Relaxed structures: Mn2InTaO6

One point defect at a time was put into Mn2InTaO6: Ta-on-Mn antisite (6-fold site); Mn-on-In antisite; Ta-on-In antisite. The perfect cell has 40 atoms. Its lattice was held, and the atoms relaxed.

A neutral Ta-on-Mn antisite (6-fold site) in Mn2InTaO6 (R3), 40-atom cell, spin-polarized, relaxed in r2SCAN:
{"group": "R3", "cell": {"a": 10.729, "c": 14.212}, "sites": [["In", "3a", 0, 0, 0.2814], ["In", "9b", 0.0177, 0.5118, 0.2852], ["Mn", "3a", 0, 0, 0.4964], ["Mn", "9b", 0.0006, 0.4979, 0.5026], ["Mn", "9b", 0.0022, 0.5003, 0.002], ["O", "9b", 0.0073, 0.832, 0.0447], ["O", "9b", 0.015, 0.8439, 0.7272], ["O", "9b", 0.0164, 0.3451, 0.7249], ["O", "9b", 0.022, 0.6872, 0.2117], ["O", "9b", 0.0255, 0.1867, 0.2155], ["O", "9b", 0.1616, 0.0117, 0.8893], ["O", "9b", 0.1686, 0.1486, 0.3847], ["O", "9b", 0.1695, 0.4758, 0.216], ["Ta", "3a", 0, 0, 0.7934], ["Ta", "3a", 0, 0, 0.9763], ["Ta", "9b", 0.0021, 0.5009, 0.7866]]}

A neutral Ta-on-Mn antisite (6-fold site) in Mn2InTaO6 (R3), 40-atom cell, spin-polarized, relaxed in PBEsol:
{"group": "R3", "cell": {"a": 10.654, "c": 14.198}, "sites": [["In", "3a", 0, 0, 0.2802], ["In", "9b", 0.0198, 0.5138, 0.2843], ["Mn", "3a", 0, 0, 0.4935], ["Mn", "9b", 0.0032, 0.4994, 0.0011], ["Mn", "9b", 0.0033, 0.497, 0.5007], ["O", "9b", 0.0038, 0.6493, 0.878], ["O", "9b", 0.0075, 0.8348, 0.0457], ["O", "9b", 0.0107, 0.8411, 0.7269], ["O", "9b", 0.0143, 0.3426, 0.7261], ["O", "9b", 0.0235, 0.1886, 0.2167], ["O", "9b", 0.1605, 0.0114, 0.8899], ["O", "9b", 0.1676, 0.1514, 0.385], ["O", "9b", 0.1749, 0.4779, 0.217], ["Ta", "3a", 0, 0, 0.7923], ["Ta", "3a", 0, 0, 0.9777], ["Ta", "9b", 0.0016, 0.5017, 0.7871]]}

A neutral Ta-on-Mn antisite (6-fold site) in Mn2InTaO6 (R3), 40-atom cell, spin-polarized, relaxed in r2SCAN+rVV10:
{"group": "R3", "cell": {"a": 10.705, "c": 14.15}, "sites": [["In", "3a", 0, 0, 0.2811], ["In", "9b", 0.0177, 0.5118, 0.285], ["Mn", "3a", 0, 0, 0.4964], ["Mn", "9b", 0.0005, 0.498, 0.5027], ["Mn", "9b", 0.0022, 0.5004, 0.0022], ["O", "9b", 0.0064, 0.8312, 0.0447], ["O", "9b", 0.0148, 0.8434, 0.7272], ["O", "9b", 0.0165, 0.345, 0.7246], ["O", "9b", 0.0219, 0.6873, 0.212], ["O", "9b", 0.0254, 0.1868, 0.2156], ["O", "9b", 0.1617, 0.0115, 0.8892], ["O", "9b", 0.1681, 0.1486, 0.3846], ["O", "9b", 0.1698, 0.4759, 0.2162], ["Ta", "3a", 0, 0, 0.7933], ["Ta", "3a", 0, 0, 0.9767], ["Ta", "9b", 0.002, 0.5008, 0.7864]]}

A neutral Mn-on-In antisite in Mn2InTaO6 (R3), 40-atom cell, spin-polarized, relaxed in r2SCAN:
{"group": "R3", "cell": {"a": 10.729, "c": 14.212}, "sites": [["In", "9b", 0.0054, 0.5027, 0.2834], ["Mn", "3a", 0, 0, 0.2735], ["Mn", "3a", 0, 0, 0.4816], ["Mn", "3a", 0, 0, 0.9985], ["Mn", "9b", 0.0006, 0.5008, 0.5061], ["Mn", "9b", 0.007, 0.5059, 0.0019], ["O", "9b", 0.0014, 0.8144, 0.0531], ["O", "9b", 0.0153, 0.8486, 0.7219], ["O", "9b", 0.0169, 0.3489, 0.7192], ["O", "9b", 0.0264, 0.6893, 0.218], ["O", "9b", 0.0267, 0.1919, 0.2164], ["O", "9b", 0.1491, 0.0085, 0.8828], ["O", "9b", 0.1608, 0.1436, 0.392], ["O", "9b", 0.1716, 0.4903, 0.2104], ["Ta", "3a", 0, 0, 0.7865], ["Ta", "9b", 0.0021, 0.4989, 0.7878]]}

A neutral Mn-on-In antisite in Mn2InTaO6 (R3), 40-atom cell, spin-polarized, relaxed in PBEsol:
{"group": "R3", "cell": {"a": 10.654, "c": 14.198}, "sites": [["In", "9b", 0.0055, 0.5022, 0.2835], ["Mn", "3a", 0, 0, 0.2724], ["Mn", "3a", 0, 0, 0.4797], ["Mn", "3a", 0, 0, 0.9975], ["Mn", "9b", 0.0073, 0.5067, 0.0006], ["Mn", "9b", 0.1673, 0.3349, 0.8391], ["O", "9b", 0.0003, 0.8168, 0.0534], ["O", "9b", 0.0119, 0.8454, 0.7218], ["O", "9b", 0.0137, 0.3458, 0.7195], ["O", "9b", 0.0242, 0.6899, 0.2186], ["O", "9b", 0.0252, 0.1901, 0.2172], ["O", "9b", 0.148, 0.0045, 0.8834], ["O", "9b", 0.1602, 0.1459, 0.392], ["O", "9b", 0.1737, 0.491, 0.2105], ["Ta", "3a", 0, 0, 0.7867], ["Ta", "9b", 0.0018, 0.4988, 0.7879]]}

A neutral Mn-on-In antisite in Mn2InTaO6 (R3), 40-atom cell, spin-polarized, relaxed in r2SCAN+rVV10:
{"group": "R3", "cell": {"a": 10.705, "c": 14.15}, "sites": [["In", "9b", 0.0054, 0.5026, 0.2832], ["Mn", "3a", 0, 0, 0.2734], ["Mn", "3a", 0, 0, 0.4816], ["Mn", "3a", 0, 0, 0.999], ["Mn", "9b", 0.0003, 0.5005, 0.5062], ["Mn", "9b", 0.0068, 0.5057, 0.0022], ["O", "9b", 0.0009, 0.8144, 0.0529], ["O", "9b", 0.0152, 0.8481, 0.7218], ["O", "9b", 0.017, 0.3485, 0.7193], ["O", "9b", 0.0262, 0.6891, 0.2178], ["O", "9b", 0.0267, 0.1919, 0.2167], ["O", "9b", 0.149, 0.0082, 0.8828], ["O", "9b", 0.1606, 0.1435, 0.3915], ["O", "9b", 0.1721, 0.4905, 0.2107], ["Ta", "3a", 0, 0, 0.7864], ["Ta", "9b", 0.0021, 0.4991, 0.7877]]}

A neutral Ta-on-In antisite in Mn2InTaO6 (R3), 40-atom cell, spin-polarized, relaxed in r2SCAN:
{"group": "R3", "cell": {"a": 10.729, "c": 14.212}, "sites": [["In", "9b", 0.1658, 0.3341, 0.6178], ["Mn", "3a", 0, 0, 0.0018], ["Mn", "3a", 0, 0, 0.4955], ["Mn", "9b", 0.1682, 0.3378, 0.8377], ["Mn", "9b", 0.1684, 0.8297, 0.334], ["O", "9b", 0.0165, 0.3481, 0.7223], ["O", "9b", 0.0183, 0.8516, 0.7209], ["O", "9b", 0.0261, 0.6832, 0.2135], ["O", "9b", 0.0276, 0.1754, 0.217], ["O", "9b", 0.1464, 0.0026, 0.883], ["O", "9b", 0.1514, 0.6699, 0.7212], ["O", "9b", 0.1608, 0.4739, 0.2148], ["O", "9b", 0.1713, 0.1466, 0.3779], ["Ta", "3a", 0, 0, 0.2912], ["Ta", "3a", 0, 0, 0.7885], ["Ta", "9b", 0.0011, 0.5011, 0.7874]]}

A neutral Ta-on-In antisite in Mn2InTaO6 (R3), 40-atom cell, spin-polarized, relaxed in PBEsol:
{"group": "R3", "cell": {"a": 10.654, "c": 14.198}, "sites": [["In", "9b", 0.1672, 0.3346, 0.6178], ["Mn", "3a", 0, 0, 0.0001], ["Mn", "3a", 0, 0, 0.5142], ["Mn", "9b", 0.0006, 0.5012, 0.5008], ["Mn", "9b", 0.0083, 0.506, 0.9985], ["O", "9b", 0.0111, 0.845, 0.7196], ["O", "9b", 0.0139, 0.3451, 0.7218], ["O", "9b", 0.0198, 0.1696, 0.2139], ["O", "9b", 0.0244, 0.6876, 0.2153], ["O", "9b", 0.1457, 0.0009, 0.8821], ["O", "9b", 0.1532, 0.6686, 0.7194], ["O", "9b", 0.1615, 0.4751, 0.2161], ["O", "9b", 0.165, 0.1385, 0.3822], ["Ta", "3a", 0, 0, 0.2911], ["Ta", "3a", 0, 0, 0.7859], ["Ta", "9b", 0.0026, 0.5002, 0.7882]]}

A neutral Ta-on-In antisite in Mn2InTaO6 (R3), 40-atom cell, spin-polarized, relaxed in r2SCAN+rVV10:
{"group": "R3", "cell": {"a": 10.705, "c": 14.15}, "sites": [["In", "9b", 0.1656, 0.334, 0.6176], ["Mn", "3a", 0, 0, 0.0023], ["Mn", "3a", 0, 0, 0.4955], ["Mn", "9b", 0.1682, 0.3378, 0.8379], ["Mn", "9b", 0.1683, 0.8296, 0.3344], ["O", "9b", 0.0162, 0.3476, 0.7221], ["O", "9b", 0.0184, 0.8513, 0.7209], ["O", "9b", 0.0259, 0.6832, 0.2135], ["O", "9b", 0.0274, 0.1754, 0.2169], ["O", "9b", 0.1463, 0.0023, 0.8832], ["O", "9b", 0.152, 0.6705, 0.7212], ["O", "9b", 0.1613, 0.4743, 0.2149], ["O", "9b", 0.1715, 0.1472, 0.3774], ["Ta", "3a", 0, 0, 0.2911], ["Ta", "3a", 0, 0, 0.7884], ["Ta", "9b", 0.0013, 0.5012, 0.7872]]}
